Relaxed structures: Fe2PtNi

In Fe2PtNi, every Ni atom was replaced by Co or Pd. Each began in the structure of Fe2PtNi, and the atoms and the lattice relaxed within its symmetry.

Fe2PtPd (Pmmm), held on the lattice of Fe2PtNi, spin-polarized, relaxed in PBEsol (VASP):
{"group": "Pmmm", "cell": {"a": 2.613, "b": 3.614, "c": 5.151}, "sites": [["Fe", "2q", 0, 0, 0.2504], ["Pd", "1h", 0.5, 0.5, 0.5], ["Pt", "1f", 0.5, 0.5, 0]]}
